Computed properties of AgCuAl (Imm2)

The starting structure is that of Al (Fm-3m), with 1/3 of the Al replaced by Cu and 1/3 of the Al replaced by Ag in one ordered arrangement.

How was it computed?
PBEsol: plane-wave DFT (VASP), gave the structure

Computing times, on virtual CPUs of a shared server
Method | k-points | One run
PBEsol (VASP) | 12×12×12 | 1.9 min on 1 CPU
SCAN (VASP) | 12×12×12 | 5.2 min on 2 CPUs
One run is the wall time to compute the 3-atom cell from scratch, at fixed geometry with those k-points, plus any analysis of its bands, orbitals and charges, which differs between methods.

A machine-learned potential finds that this structure, once disturbed, distorts and gains at least 5 meV per atom. The density of states is a broadened average over interpolated bands, and can be 20% or more from the value at the Fermi level itself. The Fermi velocity is from interpolated bands, which at times puts it 10 to 20% too low.

Where are the atoms?
Orthorhombic, Imm2 (No. 44), with a = 3.022 Å, b = 3.239 Å, c = 8.662 Å
Al 2a (0, 0, 0.012)
Cu 2a (0, 0, 0.656)
Ag 2a (0, 0, 0.333)

What does the calculation predict?
Formation energy (eV/atom): PBEsol gives −0.130
Volume per atom (Å³): PBEsol gives 14.13
Bulk modulus (GPa): PBEsol gives 129
Density of states at E_F (states/eV per atom): PBEsol gives 0.22
Shear modulus (GPa): PBEsol gives 38
Debye temperature from elasticity (K): PBEsol gives 306
Highest phonon at Γ (cm⁻¹): PBEsol gives 259
Mean Fermi velocity (10⁵ m/s): PBEsol gives 11.0

It has no band gap in PBEsol. The force field EAM has no result, as it relaxes the crystal to another structure.

What is known of its stability?
At 0 K, PBEsol finds no imaginary vibration at the zone centre. The machine-learned potential MACE-MPA-0 relaxes the crystal into a higher symmetry, or very nearly so.